Relaxed structures: Cs2NaTiF6

One point defect at a time was put into Cs2NaTiF6: F vacancy; Cs vacancy; Ti interstitial. The perfect cell has 30 atoms. Its lattice was held, and the atoms relaxed.

Cs2NaTiF6 (Fm-3m), spin-polarized, relaxed in PBEsol:
{"group": "Fm-3m", "cell": {"a": 8.725}, "sites": [["Cs", "8c", 0.25, 0.25, 0.25], ["F", "24e", 0, 0, 0.2727], ["Na", "4a", 0, 0, 0], ["Ti", "4b", 0, 0, 0.5]]}

A neutral F vacancy in Cs2NaTiF6 (Fm-3m), 30-atom cell, spin-polarized, relaxed in PBEsol:
29
Lattice="0 -4.3627 -4.3627 0 -4.3627 4.3627 -13.0882 4.3627 0" pbc="T T T"
F -4.351 -4.363 -2.388
F -8.753 0 -2.383
Cs -10.919 -2.181 -2.181
Cs -6.543 -2.181 -2.181
Cs -2.163 -2.181 -2.181
F -13.075 0 -2.006
F -4.351 -6.751 0
Ti -8.727 -4.363 0
F -6.666 -4.363 0
Na -4.376 -4.363 0
F -1.942 -4.363 0
F -8.753 -2.383 0
F -13.075 -2.006 0
F -4.351 -1.974 0
Ti -13.077 0 0
F -11.124 0 0
Na -8.713 0 0
F -6.368 0 0
Ti -4.364 0 0
F -2.366 0 0
Na -0.105 0 0
F -13.075 2.006 0
F -8.753 2.383 0
F -13.075 0 2.006
Cs -10.919 -2.181 2.181
Cs -6.543 -2.181 2.181
Cs -2.163 -2.181 2.181
F -4.351 -4.363 2.388
F -8.753 0 2.383

A neutral Cs vacancy in Cs2NaTiF6 (Fm-3m), 30-atom cell, spin-polarized, relaxed in PBEsol:
{"group": "I-4m2", "cell": {"a": 6.17, "c": 26.176}, "sites": [["Cs", "2c", 0, 0.5, 0.25], ["Cs", "4f", 0, 0.5, 0.0831], ["Cs", "4f", 0, 0.5, 0.5862], ["F", "4e", 0, 0, 0.0734], ["F", "4e", 0, 0, 0.2609], ["F", "4e", 0, 0, 0.4075], ["F", "8g", 0.2271, 0.2271, 0], ["F", "16j", 0.2194, 0.2279, 0.3355], ["Na", "2b", 0, 0, 0.5], ["Na", "4e", 0, 0, 0.1728], ["Ti", "2a", 0, 0, 0], ["Ti", "4e", 0, 0, 0.3327]]}

A neutral Ti interstitial in Cs2NaTiF6 (Fm-3m), 30-atom cell, spin-polarized, relaxed in PBEsol:
{"group": "C2/m", "cell": {"a": 26.894, "b": 6.17, "c": 6.17, "beta": 103.26}, "sites": [["Cs", "4i", 0.0881, 0.5, 0.0748], ["Cs", "4i", 0.0964, 0, 0.5268], ["Cs", "4i", 0.2496, 0.5, 0.2463], ["F", "4i", 0.091, 0, 0.0253], ["F", "4i", 0.0954, 0.5, 0.579], ["F", "4i", 0.2429, 0.5, 0.737], ["F", "8j", 0.0039, 0.2754, 0.2501], ["F", "8j", 0.1695, 0.2706, 0.8843], ["F", "8j", 0.1708, 0.2733, 0.421], ["Na", "2d", 0, 0.5, 0.5], ["Na", "4i", 0.1735, 0, 0.1473], ["Ti", "4i", 0.02, 0, 0.8625], ["Ti", "4i", 0.1692, 0.5, 0.6555]]}
